Relaxed structures: PtSeTe

In PtSeTe, every Pt atom was replaced by Mo, Sn, Hf or W. Each began in the structure of PtSeTe, and the atoms and the lattice relaxed within its symmetry.

PtSeTe (P-3m1), relaxed in rVV10 (our DFT code):
{"group": "P-3m1", "cell": {"a": 3.988, "c": 10.438}, "sites": [["Pt", "1a", 0, 0, 0], ["Pt", "1b", 0, 0, 0.5], ["Se", "2d", "1/3", "2/3", 0.6193], ["Te", "2d", "1/3", "2/3", 0.1396]]}

PtSeTe (P-3m1), relaxed in r2SCAN+rVV10 (our DFT code):
{"group": "P-3m1", "cell": {"a": 3.905, "c": 10.273}, "sites": [["Pt", "1a", 0, 0, 0], ["Pt", "1b", 0, 0, 0.5], ["Se", "2d", "1/3", "2/3", 0.6185], ["Te", "2d", "1/3", "2/3", 0.1388]]}

PtSeTe (P-3m1), relaxed in optB88-vdW (CP2K):
{"group": "P-3m1", "cell": {"a": 3.966, "c": 10.664}, "sites": [["Pt", "1a", 0, 0, 0], ["Pt", "1b", 0, 0, 0.5], ["Se", "2d", "1/3", "2/3", 0.6169], ["Te", "2d", "1/3", "2/3", 0.1386]]}

MoSeTe (P-3m1), unstable to distortion according to a learned potential, relaxed in rVV10 (our DFT code):
{"group": "P-3m1", "cell": {"a": 3.486, "c": 13.568}, "sites": [["Mo", "1a", 0, 0, 0], ["Mo", "1b", 0, 0, 0.5], ["Se", "2d", "1/3", "2/3", 0.6216], ["Te", "2d", "1/3", "2/3", 0.1402]]}

MoSeTe (P-3m1), unstable to distortion according to a learned potential, relaxed in r2SCAN+rVV10 (our DFT code):
{"group": "P-3m1", "cell": {"a": 3.427, "c": 13.602}, "sites": [["Mo", "1a", 0, 0, 0], ["Mo", "1b", 0, 0, 0.5], ["Se", "2d", "1/3", "2/3", 0.6192], ["Te", "2d", "1/3", "2/3", 0.1375]]}

MoSeTe (P-3m1), unstable to distortion according to a learned potential, relaxed in optB88-vdW (CP2K):
{"group": "P-3m1", "cell": {"a": 3.534, "c": 13.504}, "sites": [["Mo", "1a", 0, 0, 0], ["Mo", "1b", 0, 0, 0.5], ["Se", "2d", "1/3", "2/3", 0.6197], ["Te", "2d", "1/3", "2/3", 0.1391]]}

SnSeTe (P-3m1), relaxed in rVV10 (our DFT code):
{"group": "P-3m1", "cell": {"a": 4.265, "c": 11.151}, "sites": [["Se", "2d", "1/3", "2/3", 0.6416], ["Sn", "1a", 0, 0, 0], ["Sn", "1b", 0, 0, 0.5], ["Te", "2d", "1/3", "2/3", 0.1617]]}

SnSeTe (P-3m1), relaxed in optB88-vdW (CP2K):
{"group": "P-3m1", "cell": {"a": 4.281, "c": 11.174}, "sites": [["Se", "2d", "1/3", "2/3", 0.6417], ["Sn", "1a", 0, 0, 0], ["Sn", "1b", 0, 0, 0.5], ["Te", "2d", "1/3", "2/3", 0.1603]]}

HfSeTe (P-3m1), relaxed in rVV10 (our DFT code):
{"group": "P-3m1", "cell": {"a": 3.877, "c": 13.071}, "sites": [["Hf", "1a", 0, 0, 0], ["Hf", "1b", 0, 0, 0.5], ["Se", "2d", "1/3", "2/3", 0.619], ["Te", "2d", "1/3", "2/3", 0.1409]]}

HfSeTe (P-3m1), relaxed in r2SCAN+rVV10 (our DFT code):
{"group": "P-3m1", "cell": {"a": 3.845, "c": 13.051}, "sites": [["Hf", "1a", 0, 0, 0], ["Hf", "1b", 0, 0, 0.5], ["Se", "2d", "1/3", "2/3", 0.6165], ["Te", "2d", "1/3", "2/3", 0.1381]]}

HfSeTe (P-3m1), relaxed in optB88-vdW (CP2K):
{"group": "P-3m1", "cell": {"a": 3.871, "c": 13.178}, "sites": [["Hf", "1a", 0, 0, 0], ["Hf", "1b", 0, 0, 0.5], ["Se", "2d", "1/3", "2/3", 0.6169], ["Te", "2d", "1/3", "2/3", 0.1382]]}

WSeTe (P-3m1), unstable to distortion according to a learned potential, relaxed in rVV10 (our DFT code):
{"group": "P-3m1", "cell": {"a": 3.487, "c": 13.691}, "sites": [["Se", "2d", "1/3", "2/3", 0.6203], ["Te", "2d", "1/3", "2/3", 0.1391], ["W", "1a", 0, 0, 0], ["W", "1b", 0, 0, 0.5]]}

WSeTe (P-3m1), unstable to distortion according to a learned potential, relaxed in r2SCAN+rVV10 (our DFT code):
{"group": "P-3m1", "cell": {"a": 3.431, "c": 13.703}, "sites": [["Se", "2d", "1/3", "2/3", 0.6178], ["Te", "2d", "1/3", "2/3", 0.1364], ["W", "1a", 0, 0, 0], ["W", "1b", 0, 0, 0.5]]}

WSeTe (P-3m1), unstable to distortion according to a learned potential, relaxed in optB88-vdW (CP2K):
{"group": "P-3m1", "cell": {"a": 3.527, "c": 13.565}, "sites": [["Se", "2d", "1/3", "2/3", 0.6183], ["Te", "2d", "1/3", "2/3", 0.1378], ["W", "1a", 0, 0, 0], ["W", "1b", 0, 0, 0.5]]}

SnSeTe (P-3m1), held on the lattice of PtSeTe, relaxed in rVV10 (our DFT code):
{"group": "P-3m1", "cell": {"a": 3.987, "c": 10.44}, "sites": [["Se", "2d", "1/3", "2/3", 0.6458], ["Sn", "1a", 0, 0, 0], ["Sn", "1b", 0, 0, 0.5], ["Te", "2d", "1/3", "2/3", 0.1671]]}

SnSeTe (P-3m1), held on the lattice of PtSeTe, relaxed in r2SCAN+rVV10 (our DFT code):
{"group": "P-3m1", "cell": {"a": 3.905, "c": 10.273}, "sites": [["Se", "2d", "1/3", "2/3", 0.6423], ["Sn", "1a", 0, 0, 0], ["Sn", "1b", 0, 0, 0.5], ["Te", "2d", "1/3", "2/3", 0.1653]]}

SnSeTe (P-3m1), held on the lattice of PtSeTe, relaxed in optB88-vdW (CP2K):
{"group": "P-3m1", "cell": {"a": 3.966, "c": 10.665}, "sites": [["Se", "2d", "1/3", "2/3", 0.6448], ["Sn", "1a", 0, 0, 0], ["Sn", "1b", 0, 0, 0.5], ["Te", "2d", "1/3", "2/3", 0.1646]]}
